Zr2V3Ru (P63/mmc)

The starting structure is Materials Project mp-1102307.

VASP relaxed the atoms and the lattice in PBE, with PBE PAW potentials (V_pv, Zr_sv, Ru_pv), a 520 eV cutoff, Gaussian smearing of 0.1 eV and 6×6×3 k-points along the computed cell's own vectors. The spins are collinear and spin–orbit coupling is left out, so no moment has an orbital part. An atom's moment is the part within a sphere round it, so the atoms' moments needn't add up to the cell's.

Computing times, on virtual CPUs of a shared Intel Xeon server
Method | k-points | Work | Runs | Total CPU time
PBE (VASP) | 6×6×3 | 1 cell of 12 atoms, relaxed | 6 | 3.3 h
A total includes any relaxation, mostly from another method's geometry, and further runs for band edges, spin states, other properties or references, whose cells and meshes can differ.

The PBE formation energy is against the pure elements, each relaxed by the same method, and has no fitted corrections. In a test on known compounds, such values lay typically 0.05 eV per atom from measured enthalpies, and over 0.18 in one case of ten. It doesn't show whether the crystal is stable against other compounds.

Net spin moment of the 12-atom cell: PBE gives 0.00 μB
Formation energy: PBE gives −0.260 eV/atom
Volume: PBE gives 16.63 Å³ per atom

In PBE the state given has no atom with a moment of 0.1 μB or more, and no gap or one of under 0.1 eV. Its spins started with sizes of 2.5 μB on V. The crystal was first relaxed from a start with parallel spins, and two other patterns of signs were then tried at that geometry. Both ended with much the same moments as the first. An order that wasn't tried may lie lower. The relaxation kept the symmetry of the atoms and their starting spins. Any distortions of under 0.02 Å were then averaged out.

The crystal is hexagonal, P63/mmc (No. 194), with a = 5.290 Å, c = 8.232 Å. These and the sites are of the conventional cell, and the computed one has 12 atoms.

Element | Site | Position | Spin moment in PBE (μB)
V | 6h | 0.3379, 0.1690, 1/4 | 0.00
Zr | 4f | 1/3, 2/3, 0.0599 | 0.00
Ru | 2a | 0, 0, 0 | 0.00